Crystal record: Al2B5N4As3 (Imm2)

Al2B5N4As3 was built from Al2B5N4P3 (Imm2; itself made from BN by substitution) by replacing P by As.

We optimised the atoms and lattice with plane-wave r2SCAN in VASP, keeping the symmetry. For comparison we relaxed it with PBEsol (VASP) and the machine-learned potential PET-OMAD-S.

Computing times, on virtual CPUs of a shared Intel Xeon server
Method | k-points | One run
r2SCAN (VASP) | 11×11×11 | 6 min on 8 CPUs
PBEsol (VASP) | 11×11×11 | 2.3 min on 8 CPUs
PET-OMAD-S | n/a | under 1 s on 1 CPU
One run is the wall time to compute the 14-atom cell from scratch, at fixed geometry with those k-points, plus any analysis of its bands, orbitals and charges, which differs between methods.

An atom moved by 0.8 Å as the cell relaxed, so its bonds may not be those that it was built with. The cell's proportions changed by 44% as it relaxed. A machine-learned potential finds that this structure, once disturbed, distorts and gains at least 53 meV per atom. Optical values are for the mean permittivity over polarisations, from direct transitions, broadened by 0.1 eV or more, and lack excitons, local fields and phonons. They have a k-mesh of their own, which can leave them a few per cent off. Free electrons have Gaussian fillings of 0.2 eV here, and an assumed damping of 0.1 eV. In tests on known metals, the reflectance of orange or red light was typically 5 points off, but up to 30 in coloured ones such as copper and gold.

data_Al2B5N4As3
_symmetry_space_group_name_H-M 'Imm2'
_symmetry_Int_Tables_number 44
_cell_length_a 2.618
_cell_length_b 2.926
_cell_length_c 44.42
_cell_angle_alpha 90
_cell_angle_beta 90
_cell_angle_gamma 90
loop_
_atom_site_label
_atom_site_fract_x
_atom_site_fract_y
_atom_site_fract_z
B1 0 0 0.0043
B2 0 0 0.8291
B3 0 0 0.291
B4 0 0 0.7222
B5 0 0 0.5441
N1 0 0.5 0.4867
N2 0 0.5 0.3089
N3 0 0.5 0.2059
N4 0 0.5 0.0265
Al1 0 0 0.4569
Al2 0 0 0.1743
As1 0.5 0 0.3633
As2 0.5 0 0.2554
As3 0.5 0 0.0815

Property | r2SCAN | PBEsol | PET-OMAD-S
Formation energy (eV/atom) | −0.248 | −0.270 | −0.260
Volume per atom (Å³) | 12.15 | 11.77 | 12.13
Reflectance at 589 nm (%) | n/a | 35.3 | n/a
Refractive index at 589 nm | n/a | 2.30 | n/a

It has no band gap in r2SCAN, and the states at the Fermi level are mainly As p and B p. OFR2 in the program VASP has no result, as it failed a test of convergence.

At 0 K, PET-OMAD-S finds a vibration that is very soft or unstable.